Relaxed structures: SrTiSb2

In SrTiSb2, every Ti atom was replaced by Zr or Nb. Each began in the structure of SrTiSb2, and the atoms and the lattice relaxed within its symmetry.

SrTiSb2 (R-3m), relaxed in PBEsol (GPAW):
{"group": "R-3m", "cell": {"a": 4.101, "c": 22.349}, "sites": [["Sb", "6c", 0, 0, 0.2337], ["Sr", "3a", 0, 0, 0], ["Ti", "3b", 0, 0, 0.5]]}

SrZrSb2 (R-3m), relaxed in r2SCAN (VASP):
{"group": "R-3m", "cell": {"a": 4.307, "c": 22.764}, "sites": [["Sb", "6c", 0, 0, 0.2381], ["Sr", "3a", 0, 0, 0], ["Zr", "3b", 0, 0, 0.5]]}

SrNbSb2 (R-3m), relaxed in PBEsol (GPAW):
{"group": "R-3m", "cell": {"a": 4.005, "c": 23.241}, "sites": [["Nb", "3b", 0, 0, 0.5], ["Sb", "6c", 0, 0, 0.2362], ["Sr", "3a", 0, 0, 0]]}

SrZrSb2 (R-3m), held on the lattice of SrTiSb2, relaxed in r2SCAN (VASP):
{"group": "R-3m", "cell": {"a": 4.191, "c": 22.438}, "sites": [["Sb", "6c", 0, 0, 0.2393], ["Sr", "3a", 0, 0, 0], ["Zr", "3b", 0, 0, 0.5]]}

SrZrSb2 (R-3m), held on the lattice of SrTiSb2, relaxed in PBEsol (GPAW):
{"group": "R-3m", "cell": {"a": 4.101, "c": 22.349}, "sites": [["Sb", "6c", 0, 0, 0.2396], ["Sr", "3a", 0, 0, 0], ["Zr", "3b", 0, 0, 0.5]]}
